CuAgS3 (C2)

This crystal was modelled from Ag2O3 (Fdd2) by making a 1 + 1 superlattice of Ag and Cu (001) planes, then replacing O by S.

We optimised the atoms and lattice with plane-wave r2SCAN in VASP, keeping the symmetry. For comparison we relaxed it with PBEsol (VASP).

Computing times, on virtual CPUs of a shared AMD EPYC server
Method | k-points | One run
r2SCAN (VASP) | 7×7×7 | not given
r2SCAN (GPAW) | 7×7×7 | 41 min on 8 CPUs
PBEsol (VASP) | 7×7×7 | not given
HSE06 (VASP) | 4×4×4 | not given
PBEsol+DMFT (w2dynamics) | 10×10×10 | not given
One run is the wall time to compute the 10-atom cell from scratch, at fixed geometry with those k-points, plus any analysis of its bands, orbitals and charges, which differs between methods. DMFT's k-points and times are for primitive cells, which can have fewer atoms, and one run covers its bands and all the iterations of its loop.

The cell's proportions changed by 27% as it relaxed. A machine-learned potential finds that this structure, once disturbed, distorts and gains at least 60 meV per atom. The formation energy's elemental references include the S8 molecule. The density of states is a broadened average over interpolated bands, and can be 20% or more from the value at the Fermi level itself.

data_CuAgS3
_symmetry_space_group_name_H-M 'C2'
_symmetry_Int_Tables_number 5
_cell_length_a 10.95
_cell_length_b 4.208
_cell_length_c 9.611
_cell_angle_alpha 90
_cell_angle_beta 119.89
_cell_angle_gamma 90
loop_
_atom_site_label
_atom_site_fract_x
_atom_site_fract_y
_atom_site_fract_z
S1 0 0.8539 0
S2 0 0.1909 0.5
S3 0.1249 0.3109 0.3592
S4 0.3056 0.1862 0.1722
Cu1 0.3104 0.0202 0.3942
Ag1 0.4074 0.7645 0.0902

Method | Formation energy (eV/atom) | Volume per atom (Å³) | Density of states at E_F (states/eV per atom)
r2SCAN | 0.085 | 19.19 | 0.64
PBEsol | 0.098 | 18.12 | 0.59

It has no band gap in r2SCAN, and the states at the Fermi level are mainly S p and Cu d. The machine-learned potential MACE-MPA-0 has no result, as it relaxes the crystal to another structure. Dynamical mean-field theory (PBEsol+DMFT in w2dynamics; U = 9.4 eV and J = 0.98 eV on Cu d; a static U of 3 eV on S p) describes the paramagnet at 600 K. Such results depend on U and J, and some true Mott insulators stay metals. The paramagnet is a Fermi liquid. It has a mass enhancement of 1.0 and no large unscreened d moment.

In r2SCAN it is unstable against its elements.